Relaxed structures: HfSn2GeO8

One point defect at a time was put into HfSn2GeO8: O vacancy (next to 1 Hf and 2 Sn); O vacancy (next to 1 Ge and 2 Sn). The perfect cell has 24 atoms. Its lattice was held, and the atoms relaxed.

HfSn2GeO8 (P-4m2), relaxed in HSE06 (VASP):
{"group": "P-4m2", "cell": {"a": 3.9, "c": 10.152}, "sites": [["Ge", "1d", 0, 0, 0.5], ["Hf", "1b", 0.5, 0.5, 0], ["O", "2e", 0, 0, 0.3175], ["O", "2f", 0.5, 0.5, 0.2102], ["O", "2g", 0, 0.5, 0.0573], ["O", "2g", 0, 0.5, 0.4689], ["Sn", "2g", 0, 0.5, 0.2657]]}

HfSn2GeO8 (P-4m2), relaxed in r2SCAN-L (VASP):
{"group": "P-4m2", "cell": {"a": 3.922, "c": 10.207}, "sites": [["Ge", "1d", 0, 0, 0.5], ["Hf", "1b", 0.5, 0.5, 0], ["O", "2e", 0, 0, 0.3167], ["O", "2f", 0.5, 0.5, 0.2094], ["O", "2g", 0, 0.5, 0.0566], ["O", "2g", 0, 0.5, 0.4688], ["Sn", "2g", 0, 0.5, 0.2653]]}

A neutral O vacancy (next to 1 Hf and 2 Sn) in HfSn2GeO8 (P-4m2), 24-atom cell, relaxed in HSE06 (VASP):
23
Lattice="3.9 3.9 0 -3.9 3.9 0 0 -3.9 10.1525" pbc="T T T"
Hf -1.904 5.846 0.004
O 0.031 5.846 0.133
O -0.066 1.946 0.842
O 2.245 1.946 2.091
Sn 0.422 5.846 2.7
Sn 0.41 1.946 2.833
O -0.095 0.058 3.247
O -0.095 3.835 3.247
O 0.016 1.946 4.833
O -0.065 5.846 4.759
Ge -0.159 -0.016 5.086
Ge -0.159 3.909 5.086
O -2.028 0.021 5.395
O 1.872 -0.029 5.395
O -0.087 0.061 6.937
O -0.087 3.831 6.937
Sn -2.043 0.014 7.456
Sn 1.857 -0.021 7.456
O -2.165 1.946 8.023
O 2.007 1.946 7.997
O -1.944 0.002 9.564
O 1.956 -0.01 9.564
Hf 1.958 1.946 10.069

A neutral O vacancy (next to 1 Hf and 2 Sn) in HfSn2GeO8 (P-4m2), 24-atom cell, relaxed in PBEsol (VASP):
23
Lattice="3.9116 3.9116 0 -3.9116 3.9116 0 0 -3.9116 10.2202" pbc="T T T"
Hf -1.899 5.864 0.011
O 0.049 5.864 0.162
O -0.053 1.952 0.831
O 2.26 1.952 2.09
Sn 0.441 5.864 2.705
Sn 0.415 1.952 2.845
O -0.121 0.053 3.254
O -0.121 3.851 3.254
O -0.077 5.864 4.779
O 0.028 1.952 4.859
Ge -0.16 -0.017 5.114
Ge -0.16 3.921 5.114
O -2.046 0.034 5.435
O 1.866 -0.042 5.435
O -0.096 0.08 6.984
O -0.096 3.825 6.984
Sn -2.058 0.017 7.51
Sn 1.854 -0.025 7.51
O -2.199 1.952 8.105
O 2.018 1.952 8.066
O -1.929 0.003 9.634
O 1.982 -0.01 9.634
Hf 1.983 1.952 10.133

A neutral O vacancy (next to 1 Hf and 2 Sn) in HfSn2GeO8 (P-4m2), 24-atom cell, relaxed in r2SCAN (VASP):
23
Lattice="3.9104 3.9104 0 -3.9104 3.9104 0 0 -3.9104 10.166" pbc="T T T"
Hf -1.899 5.862 0.007
O 0.044 5.862 0.139
O -0.053 1.952 0.832
O 2.263 1.952 2.093
Sn 0.439 5.862 2.698
Sn 0.416 1.952 2.836
O -0.103 0.054 3.24
O -0.103 3.849 3.24
O 0.011 1.952 4.843
O -0.076 5.862 4.769
Ge -0.159 -0.018 5.091
Ge -0.159 3.921 5.091
O -2.045 0.025 5.397
O 1.866 -0.033 5.397
O -0.097 0.073 6.954
O -0.097 3.83 6.954
Sn -2.058 0.015 7.469
Sn 1.852 -0.022 7.469
O -2.193 1.952 8.04
O 2.013 1.952 8.007
O -1.935 0.002 9.584
O 1.975 -0.01 9.584
Hf 1.978 1.952 10.081

A neutral O vacancy (next to 1 Hf and 2 Sn) in HfSn2GeO8 (P-4m2), 24-atom cell, relaxed in r2SCAN-L (VASP):
23
Lattice="3.9216 3.9216 0 -3.9216 3.9216 0 0 -3.9216 10.2065" pbc="T T T"
Hf -1.909 5.879 0.005
O 0.042 5.879 0.129
O -0.055 1.957 0.834
O 2.27 1.957 2.091
Sn 0.439 5.879 2.706
Sn 0.422 1.957 2.846
O -0.114 0.055 3.253
O -0.114 3.859 3.253
O -0.081 5.879 4.781
O 0.028 1.957 4.861
Ge -0.159 -0.016 5.114
Ge -0.159 3.93 5.114
O -2.049 0.035 5.425
O 1.873 -0.042 5.425
O -0.095 0.085 6.984
O -0.095 3.829 6.984
Sn -2.062 0.016 7.5
Sn 1.86 -0.023 7.5
O 2.034 1.957 8.042
O -2.21 1.957 8.079
O -1.943 0.002 9.621
O 1.979 -0.009 9.621
Hf 1.982 1.957 10.119

A neutral O vacancy (next to 1 Ge and 2 Sn) in HfSn2GeO8 (P-4m2), 24-atom cell, relaxed in HSE06 (VASP):
23
Lattice="3.9 3.9 0 -3.9 3.9 0 0 -3.9 10.1525" pbc="T T T"
Hf -1.873 1.948 0.018
Hf -1.873 5.857 0.018
O 0.061 2.067 0.593
O 0.061 5.738 0.593
O -1.896 1.95 2.158
O 2.004 1.955 2.158
Sn 0.063 1.981 2.672
Sn 0.063 5.824 2.672
O -0.007 0.002 3.153
O -0.041 3.902 3.239
O -0.001 2 4.734
O -0.001 5.805 4.734
Ge 0.005 0.002 4.957
Ge -0.33 3.902 5.065
O 1.771 0.002 5.336
O -1.608 0.002 5.618
O -0.122 3.902 6.842
Sn -2.124 0.002 7.532
Sn 1.44 0.002 7.575
O -1.86 1.909 8.057
O 2.04 1.996 8.057
O -2.089 0.002 9.661
O 2.073 0.002 9.657

A neutral O vacancy (next to 1 Ge and 2 Sn) in HfSn2GeO8 (P-4m2), 24-atom cell, relaxed in PBEsol (VASP):
23
Lattice="3.9116 3.9116 0 -3.9116 3.9116 0 0 -3.9116 10.2202" pbc="T T T"
Hf -1.886 1.949 0.014
Hf -1.886 5.88 0.014
O 0.058 2.016 0.594
O 0.058 5.813 0.594
O 2.009 1.936 2.152
O -1.902 1.981 2.152
Sn 0.062 1.975 2.698
Sn 0.062 5.853 2.698
O -0.038 0.002 3.212
O 0.009 3.914 3.262
O 0.007 2.001 4.781
O 0.007 5.827 4.781
Ge -0.011 0.002 5.038
Ge -0.269 3.914 5.111
O 1.811 0.002 5.379
O -1.706 0.002 5.616
O -0.138 3.914 6.925
Sn -2.119 0.002 7.578
Sn 1.483 0.002 7.565
O -1.887 1.929 8.112
O 2.024 1.987 8.112
O -2.024 0.002 9.709
O 2.02 0.002 9.703

A neutral O vacancy (next to 1 Ge and 2 Sn) in HfSn2GeO8 (P-4m2), 24-atom cell, relaxed in r2SCAN (VASP):
23
Lattice="3.9104 3.9104 0 -3.9104 3.9104 0 0 -3.9104 10.166" pbc="T T T"
Hf -1.883 1.949 0.015
Hf -1.883 5.877 0.015
O 0.06 2.037 0.59
O 0.06 5.789 0.59
O 2.01 1.933 2.159
O -1.9 1.982 2.159
Sn 0.063 1.975 2.688
Sn 0.063 5.851 2.688
O -0.035 0.002 3.19
O 0.015 3.913 3.24
O 0.001 2.002 4.766
O 0.001 5.824 4.766
Ge -0.01 0.002 5.016
Ge -0.283 3.913 5.08
O 1.809 0.002 5.322
O -1.698 0.002 5.585
O -0.143 3.913 6.887
Sn -2.127 0.002 7.537
Sn 1.49 0.002 7.524
O -1.884 1.925 8.057
O 2.026 1.99 8.057
O -2.05 0.002 9.66
O 2.044 0.002 9.653

A neutral O vacancy (next to 1 Ge and 2 Sn) in HfSn2GeO8 (P-4m2), 24-atom cell, relaxed in r2SCAN-L (VASP):
23
Lattice="3.9216 3.9216 0 -3.9216 3.9216 0 0 -3.9216 10.2065" pbc="T T T"
Hf -1.883 1.954 0.014
Hf -1.883 5.894 0.014
O 0.064 2.044 0.592
O 0.064 5.805 0.592
O -1.902 1.975 2.16
O 2.02 1.951 2.16
Sn 0.067 1.982 2.695
Sn 0.067 5.866 2.695
O -0.023 0.002 3.197
O -0.005 3.924 3.253
O 0.002 2.007 4.777
O 0.002 5.841 4.777
Ge -0.012 0.002 5.026
Ge -0.289 3.924 5.103
O 1.806 0.002 5.37
O -1.701 0.002 5.605
O -0.141 3.924 6.913
Sn -2.134 0.002 7.566
Sn 1.468 0.002 7.569
O -1.892 1.932 8.094
O 2.03 1.995 8.094
O -2.048 0.002 9.702
O 2.057 0.002 9.692
